Crystal record: Cr5Ni3 (Cmmm)

Cr5Ni3 was derived from Mn5Fe3 (Cmmm) by replacing Mn by Cr, then replacing Fe by Ni.

How was it computed?
PBEsol: plane-wave DFT (our DFT code), gave the structure
MACE-MPA-0: machine-learned potential, relaxed for itself
r2SCAN: meta-GGA DFT (our DFT code), relaxed for itself
mTASK: meta-GGA DFT (VASP), at the PBEsol geometry

Computing times, on virtual CPUs of a shared AMD EPYC server
Method | k-points | One run
PBEsol (our DFT code) | 8×8×9 | 42 s on 1 CPU
r2SCAN (our DFT code) | 8×8×9 | 32 s on 1 CPU
mTASK (VASP) | 8×8×9 | not given
MACE-MPA-0 | n/a | under 1 s on 1 CPU
One run is the wall time to compute the 8-atom cell from scratch, at fixed geometry with those k-points, plus any analysis of its bands, orbitals and charges, which differs between methods.

The cell's proportions changed by 39% as it relaxed. The properties listed below are for a state with no moment on Cr or Ni. mTASK is a more strongly nonlocal form of the meta-GGA TASK, made for the gaps of low-dimensional materials. The density of states is a broadened average over interpolated bands, and can be 20% or more from the value at the Fermi level itself.

Where are the atoms?
data_Cr5Ni3
_symmetry_space_group_name_H-M 'Cmmm'
_symmetry_Int_Tables_number 65
_cell_length_a 6.911
_cell_length_b 7.298
_cell_length_c 3.432
_cell_angle_alpha 90
_cell_angle_beta 90
_cell_angle_gamma 90
loop_
_atom_site_label
_atom_site_fract_x
_atom_site_fract_y
_atom_site_fract_z
Cr1 0 0 0
Cr2 0.25 0.25 0
Cr3 0 0.252 0.5
Ni1 0 0.5 0
Ni2 0.2557 0 0.5

What does the calculation predict?
Property | PBEsol | MACE-MPA-0 | r2SCAN | mTASK
Formation energy (eV/atom) | 0.076 | 0.099 | 0.288 | n/a
Volume per atom (Å³) | 10.82 | 11.33 | 10.94 | n/a
Bulk modulus (GPa) | 266 | 186 | 263 | n/a
Density of states at E_F (states/eV per atom) | 1.02 | n/a | 0.95 | 0.90
Shear modulus (GPa) | 97 | 79 | 82 | n/a
Debye temperature from elasticity (K) | 515 | 467 | 475 | n/a

It has no band gap in PBEsol, and the states at the Fermi level are mainly Cr d and Ni d.

What is known of its stability?
At 0 K, PBEsol finds no imaginary vibration at the zone centre, though MACE-MPA-0 finds it unstable, with imaginary vibration in a supercell of 64 atoms (down to 33i cm⁻¹). In PBEsol it is unstable against its elements.